Relaxed structures: HfGe2

Biaxial strain was applied to HfGe2 in the (001) plane. Positive strain is tensile. The atoms and the rest of the lattice relaxed, so that the only stress is the imposed one.

HfGe2 (Cmcm), -1% biaxial strain in the (001) plane, relaxed in r2SCAN (VASP):
{"group": "Cmcm", "cell": {"a": 3.747, "b": 14.844, "c": 3.769}, "sites": [["Ge", "4c", 0, 0.25, 0.75], ["Ge", "4c", 0, 0.4405, 0.25], ["Hf", "4c", 0, 0.1058, 0.25]]}

HfGe2 (Cmcm), -1% biaxial strain in the (001) plane, relaxed in PBEsol (GPAW):
{"group": "Cmcm", "cell": {"a": 3.75, "b": 14.588, "c": 3.783}, "sites": [["Ge", "4c", 0, 0.2499, 0.75], ["Ge", "4c", 0, 0.4384, 0.25], ["Hf", "4c", 0, 0.104, 0.25]]}

HfGe2 (Cmcm), -0.5% biaxial strain in the (001) plane, relaxed in r2SCAN (VASP):
{"group": "Cmcm", "cell": {"a": 3.766, "b": 14.919, "c": 3.757}, "sites": [["Ge", "4c", 0, 0.2501, 0.25], ["Ge", "4c", 0, 0.4406, 0.75], ["Hf", "4c", 0, 0.1061, 0.75]]}

HfGe2 (Cmcm), -0.5% biaxial strain in the (001) plane, relaxed in PBEsol (GPAW):
{"group": "Cmcm", "cell": {"a": 3.769, "b": 14.662, "c": 3.768}, "sites": [["Ge", "4c", 0, 0.2501, 0.25], ["Ge", "4c", 0, 0.4385, 0.75], ["Hf", "4c", 0, 0.1043, 0.75]]}

HfGe2 (Cmcm), +0.5% biaxial strain in the (001) plane, relaxed in r2SCAN (VASP):
{"group": "Cmcm", "cell": {"a": 3.804, "b": 15.069, "c": 3.733}, "sites": [["Ge", "4c", 0, 0.2504, 0.25], ["Ge", "4c", 0, 0.4408, 0.75], ["Hf", "4c", 0, 0.1066, 0.75]]}

HfGe2 (Cmcm), +0.5% biaxial strain in the (001) plane, relaxed in PBEsol (GPAW):
{"group": "Cmcm", "cell": {"a": 3.807, "b": 14.809, "c": 3.74}, "sites": [["Ge", "4c", 0, 0.2504, 0.25], ["Ge", "4c", 0, 0.4387, 0.75], ["Hf", "4c", 0, 0.1047, 0.75]]}

HfGe2 (Cmcm), +1% biaxial strain in the (001) plane, relaxed in r2SCAN (VASP):
{"group": "Cmcm", "cell": {"a": 3.823, "b": 15.144, "c": 3.722}, "sites": [["Ge", "4c", 0, 0.2505, 0.25], ["Ge", "4c", 0, 0.4408, 0.75], ["Hf", "4c", 0, 0.1068, 0.75]]}

HfGe2 (Cmcm), +1% biaxial strain in the (001) plane, relaxed in PBEsol (GPAW):
{"group": "Cmcm", "cell": {"a": 3.826, "b": 14.883, "c": 3.727}, "sites": [["Ge", "4c", 0, 0.2506, 0.25], ["Ge", "4c", 0, 0.4388, 0.75], ["Hf", "4c", 0, 0.1049, 0.75]]}

HfGe2 (Cmcm), +1% biaxial strain in the (001) plane, other dimensions held, relaxed in r2SCAN (VASP):
{"group": "Cmcm", "cell": {"a": 3.823, "b": 15.144, "c": 3.744}, "sites": [["Ge", "4c", 0, 0.2504, 0.25], ["Ge", "4c", 0, 0.4407, 0.75], ["Hf", "4c", 0, 0.1068, 0.75]]}

HfGe2 (Cmcm), +1% biaxial strain in the (001) plane, other dimensions held, relaxed in PBEsol (GPAW):
{"group": "Cmcm", "cell": {"a": 3.826, "b": 14.883, "c": 3.754}, "sites": [["Ge", "4c", 0, 0.2505, 0.25], ["Ge", "4c", 0, 0.4388, 0.75], ["Hf", "4c", 0, 0.1048, 0.75]]}
